Relaxed structures: PbGe

Films of PbGe with (11-20) faces were cut to different thicknesses. Each has the bulk's composition, and bare surfaces. The in-plane lattice was held at the bulk's, and all atoms relaxed.

PbGe (R-3m), relaxed in LDA (Quantum ESPRESSO):
{"group": "R-3m", "cell": {"a": 3.387, "c": 30.979}, "sites": [["Ge", "6c", 0, 0, 0.1921], ["Pb", "6c", 0, 0, 0.2842]]}

The (11-20) surface of PbGe (R-3m), 3.4 Å film, relaxed in LDA (Quantum ESPRESSO):
8
Lattice="10.5101 0.0428 0 -1.1154 5.7607 0 0 0 14.7136" pbc="T T F"
Pb 1.167 1.269 6.74
Pb 8.228 4.535 6.74
Ge 6.108 0.942 7.339
Ge 3.286 4.862 7.339
Ge 3.844 1.982 7.375
Ge 5.55 3.822 7.375
Pb 8.785 1.655 7.974
Pb 0.609 4.149 7.974

The (11-20) surface of PbGe (R-3m), 5.1 Å film, relaxed in LDA (Quantum ESPRESSO):
12
Lattice="10.5101 0.0428 0 -1.1154 5.7607 0 0 0 16.4272" pbc="T T F"
Pb 0.406 1.598 6.604
Pb 8.988 4.206 6.604
Ge 3.379 2.185 6.896
Ge 6.016 3.619 6.896
Pb 8.281 0.514 8.214
Ge 5.497 1.4 8.214
Ge 3.897 4.403 8.214
Pb 1.114 5.289 8.214
Ge 3.379 2.185 9.531
Ge 6.016 3.619 9.531
Pb 0.406 1.598 9.823
Pb 8.988 4.206 9.823

The (11-20) surface of PbGe (R-3m), 6.9 Å film, relaxed in LDA (Quantum ESPRESSO):
16
Lattice="10.5101 0.0428 0 -1.1154 5.7607 0 0 0 18.1408" pbc="T T F"
Ge 3.453 2.5 6.465
Ge 5.942 3.304 6.465
Pb 0.757 1.482 6.924
Pb 8.637 4.321 6.924
Ge 5.202 1.261 7.884
Ge 4.193 4.543 7.884
Pb 8.194 1.333 8.211
Pb 1.201 4.47 8.211
Pb 1.759 1.59 9.93
Pb 7.636 4.213 9.93
Ge 4.75 1.663 10.257
Ge 4.644 4.141 10.257
Pb 9.195 1.441 11.216
Pb 0.199 4.363 11.216
Ge 6.499 0.424 11.675
Ge 2.895 5.38 11.675
